Relaxed structures: B2NP

In B2NP, every P atom was replaced by As or Sb. Each began in the structure of B2NP, and the atoms and the lattice relaxed within its symmetry.

B2NSb (P3m1), unstable to distortion according to a learned potential, relaxed in PBEsol:
{"group": "P3m1", "cell": {"a": 3.175, "c": 5.387}, "sites": [["B", "1a", 0, 0, 0.4244], ["B", "1b", "1/3", "2/3", 0.0542], ["N", "1a", 0, 0, 0.1389], ["Sb", "1b", "1/3", "2/3", 0.6324]]}
